Relaxed structures: LaRhBN

In LaRhBN, one La atom in 8 was replaced by Y, Ce or Gd. All runs used one cell of 32 atoms, in which the atoms and the lattice relaxed.

LaRhBN (P4/nmm), relaxed in PBEsol:
{"group": "P4/nmm", "origin": 2, "cell": {"a": 3.836, "c": 7.457}, "sites": [["B", "2c", 0.25, 0.25, 0.8548], ["La", "2c", 0.25, 0.25, 0.327], ["N", "2c", 0.25, 0.25, 0.6581], ["Rh", "2a", 0.25, 0.75, 0]]}

LaRhBN (P4/nmm), relaxed in HSE06:
{"group": "P4/nmm", "origin": 2, "cell": {"a": 3.877, "c": 7.398}, "sites": [["B", "2c", 0.25, 0.25, 0.8581], ["La", "2c", 0.25, 0.25, 0.3243], ["N", "2c", 0.25, 0.25, 0.6609], ["Rh", "2a", 0.25, 0.75, 0]]}

Y substituting for La in LaRhBN (P4/nmm), 1 in 8, relaxed in PBEsol:
{"group": "I4mm", "cell": {"a": 7.637, "c": 14.872}, "sites": [["B", "2a", 0, 0, 0.4244], ["B", "2a", 0, 0, 0.9263], ["B", "4b", 0, 0.5, 0.428], ["B", "8c", 0.2466, 0.2466, 0.0729], ["La", "2a", 0, 0, 0.6628], ["La", "4b", 0, 0.5, 0.1637], ["La", "8c", 0.2494, 0.2494, 0.3362], ["N", "2a", 0, 0, 0.3251], ["N", "2a", 0, 0, 0.8276], ["N", "4b", 0, 0.5, 0.3293], ["N", "8c", 0.2425, 0.2425, 0.1714], ["Rh", "8d", 0, 0.2482, 0.0004], ["Rh", "8d", 0, 0.2497, 0.5003], ["Y", "2a", 0, 0, 0.1668]]}

Y substituting for La in LaRhBN (P4/nmm), 1 in 8, relaxed in r2SCAN:
{"group": "I4mm", "cell": {"a": 7.721, "c": 14.903}, "sites": [["B", "2a", 0, 0, 0.425], ["B", "2a", 0, 0, 0.9264], ["B", "4b", 0, 0.5, 0.4285], ["B", "8c", 0.2458, 0.2458, 0.0725], ["La", "2a", 0, 0, 0.6616], ["La", "4b", 0, 0.5, 0.1631], ["La", "8c", 0.2493, 0.2493, 0.3368], ["N", "2a", 0, 0, 0.326], ["N", "2a", 0, 0, 0.828], ["N", "4b", 0, 0.5, 0.3303], ["N", "8c", 0.2415, 0.2415, 0.1706], ["Rh", "8d", 0, 0.2479, 0.0004], ["Rh", "8d", 0, 0.2497, 0.5005], ["Y", "2a", 0, 0, 0.1662]]}

Y substituting for La in LaRhBN (P4/nmm), 1 in 8, relaxed in HSE06:
{"group": "I4mm", "cell": {"a": 7.718, "c": 14.747}, "sites": [["B", "2a", 0, 0, 0.4259], ["B", "2a", 0, 0, 0.9279], ["B", "4b", 0, 0.5, 0.4298], ["B", "8c", 0.2463, 0.2463, 0.0712], ["La", "2a", 0, 0, 0.6613], ["La", "4b", 0, 0.5, 0.1625], ["La", "8c", 0.2494, 0.2494, 0.3375], ["N", "2a", 0, 0, 0.3262], ["N", "2a", 0, 0, 0.8288], ["N", "4b", 0, 0.5, 0.3309], ["N", "8c", 0.2424, 0.2424, 0.17], ["Rh", "8d", 0, 0.2481, 0.0005], ["Rh", "8d", 0, 0.2495, 0.5003], ["Y", "2a", 0, 0, 0.1656]]}

Gd substituting for La in LaRhBN (P4/nmm), 1 in 8, spin-polarized, relaxed in PBEsol:
{"group": "I4mm", "cell": {"a": 7.644, "c": 14.879}, "sites": [["B", "2a", 0, 0, 0.4251], ["B", "2a", 0, 0, 0.9265], ["B", "4b", 0, 0.5, 0.4278], ["B", "8c", 0.2471, 0.2471, 0.0729], ["Gd", "2a", 0, 0, 0.1659], ["La", "2a", 0, 0, 0.663], ["La", "4b", 0, 0.5, 0.1637], ["La", "8c", 0.2495, 0.2495, 0.3362], ["N", "2a", 0, 0, 0.3259], ["N", "2a", 0, 0, 0.8278], ["N", "4b", 0, 0.5, 0.3292], ["N", "8c", 0.2438, 0.2438, 0.1714], ["Rh", "8d", 0, 0.2485, 0.0003], ["Rh", "8d", 0, 0.2498, 0.5003]]}

Gd substituting for La in LaRhBN (P4/nmm), 1 in 8, spin-polarized, relaxed in r2SCAN:
{"group": "I4mm", "cell": {"a": 7.728, "c": 14.913}, "sites": [["B", "2a", 0, 0, 0.4255], ["B", "2a", 0, 0, 0.9268], ["B", "4b", 0, 0.5, 0.4284], ["B", "8c", 0.2466, 0.2466, 0.0724], ["Gd", "2a", 0, 0, 0.165], ["La", "2a", 0, 0, 0.662], ["La", "4b", 0, 0.5, 0.1631], ["La", "8c", 0.2494, 0.2494, 0.3369], ["N", "2a", 0, 0, 0.3268], ["N", "2a", 0, 0, 0.8286], ["N", "4b", 0, 0.5, 0.3302], ["N", "8c", 0.2434, 0.2434, 0.1705], ["Rh", "8d", 0, 0.2483, 0.0003], ["Rh", "8d", 0, 0.2498, 0.5004]]}

Gd substituting for La in LaRhBN (P4/nmm), 1 in 8, spin-polarized, relaxed in HSE06:
{"group": "I4mm", "cell": {"a": 7.726, "c": 14.757}, "sites": [["B", "2a", 0, 0, 0.4267], ["B", "2a", 0, 0, 0.9283], ["B", "4b", 0, 0.5, 0.4296], ["B", "8c", 0.2472, 0.2472, 0.0711], ["Gd", "2a", 0, 0, 0.1645], ["La", "2a", 0, 0, 0.6616], ["La", "4b", 0, 0.5, 0.1624], ["La", "8c", 0.2495, 0.2495, 0.3376], ["N", "2a", 0, 0, 0.3272], ["N", "2a", 0, 0, 0.8292], ["N", "4b", 0, 0.5, 0.3308], ["N", "8c", 0.2443, 0.2443, 0.1699], ["Rh", "8d", 0, 0.2485, 0.0004], ["Rh", "8d", 0, 0.2496, 0.5002]]}
